Relaxed structures: BeNi

In BeNi, a fraction x of the Be atoms was replaced by Al. Every composition used one cell of 6 atoms with 3 of these sites, and the atoms and the lattice relaxed.

BeNi (R-3m), relaxed in PBE (VASP):
{"group": "R-3m", "cell": {"a": 3.693, "c": 4.521}, "sites": [["Be", "3a", 0, 0, 0], ["Ni", "3b", 0, 0, 0.5]]}

BeNi (R-3m), relaxed in PBEsol (GPAW):
{"group": "R-3m", "cell": {"a": 3.666, "c": 4.487}, "sites": [["Be", "3a", 0, 0, 0], ["Ni", "3b", 0, 0, 0.5]]}

BeNi (R-3m), relaxed in r2SCAN (VASP):
{"group": "R-3m", "cell": {"a": 3.662, "c": 4.484}, "sites": [["Be", "3a", 0, 0, 0], ["Ni", "3b", 0, 0, 0.5]]}

Be2AlNi3 (P-3m1), relaxed in PBEsol (GPAW):
{"group": "P-3m1", "cell": {"a": 3.807, "c": 4.715}, "sites": [["Al", "1a", 0, 0, 0], ["Be", "2d", "1/3", "2/3", 0.666], ["Ni", "1b", 0, 0, 0.5], ["Ni", "2d", "1/3", "2/3", 0.1885]]}

Be2AlNi3 (P-3m1), relaxed in r2SCAN (VASP):
{"group": "P-3m1", "cell": {"a": 3.804, "c": 4.705}, "sites": [["Al", "1a", 0, 0, 0], ["Be", "2d", "1/3", "2/3", 0.666], ["Ni", "1b", 0, 0, 0.5], ["Ni", "2d", "1/3", "2/3", 0.187]]}
